MoRh4 (I4/mmm)

MoRh4 was built from MoPt4 (I4/mmm) by replacing Pt by Rh.

We optimised the atoms and lattice with plane-wave r2SCAN in our DFT code, keeping the symmetry. For comparison we relaxed it with the hybrid HSE06 (our DFT code), the machine-learned potential PET-MAD-S 1.6 and PBEsol+D3(BJ)-ATM (our DFT code).

Computing times, on virtual CPUs of a shared AMD EPYC server
Method | k-points | One run
r2SCAN (our DFT code) | 13×13×13 | 77 s on 1 CPU
PBEsol+D3(BJ)-ATM (our DFT code) | 13×13×13 | 28 s on 1 CPU
r2SCAN+SOC (our DFT code) | 13×13×13 | 2.3 min on 2 CPUs
TM (VASP) | 13×13×13 | not given
HSE06 (our DFT code) | 11×11×11 | 39 s on 12 CPUs
PET-MAD-S 1.6 | n/a | under 1 s on 1 CPU
One run is the wall time to compute the 5-atom cell from scratch, at fixed geometry with those k-points, plus any analysis of its bands, orbitals and charges, which differs between methods.

HSE06 tends to make a metal's bands too wide and its moments too large, so a GGA is often nearer to measurement. The density of states is a broadened average over interpolated bands, and can be 20% or more from the value at the Fermi level itself.

Tetragonal, I4/mmm (No. 139), with a = 2.707 Å, c = 19.198 Å
Mo 2a (0, 0, 0)
Rh 4e (0, 0, 0.2022), 4e (0, 0, 0.4008)

Property | Method and value
Formation energy (eV/atom) | r2SCAN gives −0.085, HSE06 gives −0.112, PET-MAD-S 1.6 gives −0.074, PBEsol+D3(BJ)-ATM gives −0.089
Volume per atom (Å³) | r2SCAN gives 14.07, HSE06 gives 13.85, PET-MAD-S 1.6 gives 14.07, PBEsol+D3(BJ)-ATM gives 13.58
Bulk modulus (GPa) | PET-MAD-S 1.6 gives 234
Density of states at E_F (states/eV per atom) | r2SCAN gives 1.06, HSE06 gives 0.63, PBEsol+D3(BJ)-ATM gives 1.08

It has no band gap in r2SCAN, and the states at the Fermi level are mainly Rh d. It has none in HSE06 either.

At 0 K, PET-MAD-S 1.6 finds no imaginary vibration in a supercell of 80 atoms.